Relaxed structures: PbSnSeTe

In PbSnSeTe, every Pb atom was replaced by Ge, Cd or Eu. Each began in the structure of PbSnSeTe, and the atoms and the lattice relaxed within its symmetry.

PbSnSeTe (R-3m), relaxed in PBEsol (our DFT code):
{"group": "R-3m", "cell": {"a": 4.381, "c": 42.893}, "sites": [["Pb", "6c", 0, 0, 0.1211], ["Se", "6c", 0, 0, 0.2524], ["Sn", "6c", 0, 0, 0.3767], ["Te", "3a", 0, 0, 0], ["Te", "3b", 0, 0, 0.5]]}

PbSnSeTe (R-3m), relaxed in rev-vdW-DF2 (CP2K):
{"group": "R-3m", "cell": {"a": 4.486, "c": 43.951}, "sites": [["Pb", "6c", 0, 0, 0.1215], ["Se", "6c", 0, 0, 0.2519], ["Sn", "6c", 0, 0, 0.377], ["Te", "3a", 0, 0, 0], ["Te", "3b", 0, 0, 0.5]]}

GeSnSeTe (R-3m), unstable to distortion according to a learned potential, relaxed in PBEsol (our DFT code):
{"group": "R-3m", "cell": {"a": 4.187, "c": 41.086}, "sites": [["Ge", "6c", 0, 0, 0.1253], ["Se", "6c", 0, 0, 0.2443], ["Sn", "6c", 0, 0, 0.3809], ["Te", "3a", 0, 0, 0], ["Te", "3b", 0, 0, 0.5]]}

CdSnSeTe (R-3m), unstable to distortion according to a learned potential, relaxed in rev-vdW-DF2 (CP2K):
{"group": "R-3m", "cell": {"a": 4.332, "c": 42.078}, "sites": [["Cd", "6c", 0, 0, 0.1249], ["Se", "6c", 0, 0, 0.2451], ["Sn", "6c", 0, 0, 0.3804], ["Te", "3a", 0, 0, 0], ["Te", "3b", 0, 0, 0.5]]}

EuSnSeTe (R-3m), spin-polarized, relaxed in r2SCAN (our DFT code):
{"group": "R-3m", "cell": {"a": 4.462, "c": 43.478}, "sites": [["Eu", "6c", 0, 0, 0.1212], ["Se", "6c", 0, 0, 0.2507], ["Sn", "6c", 0, 0, 0.3765], ["Te", "3a", 0, 0, 0], ["Te", "3b", 0, 0, 0.5]]}

CdSnSeTe (R-3m), held on the lattice of PbSnSeTe, relaxed in PBEsol (our DFT code):
{"group": "R-3m", "cell": {"a": 4.38, "c": 42.895}, "sites": [["Cd", "6c", 0, 0, 0.125], ["Se", "6c", 0, 0, 0.2456], ["Sn", "6c", 0, 0, 0.3802], ["Te", "3a", 0, 0, 0], ["Te", "3b", 0, 0, 0.5]]}
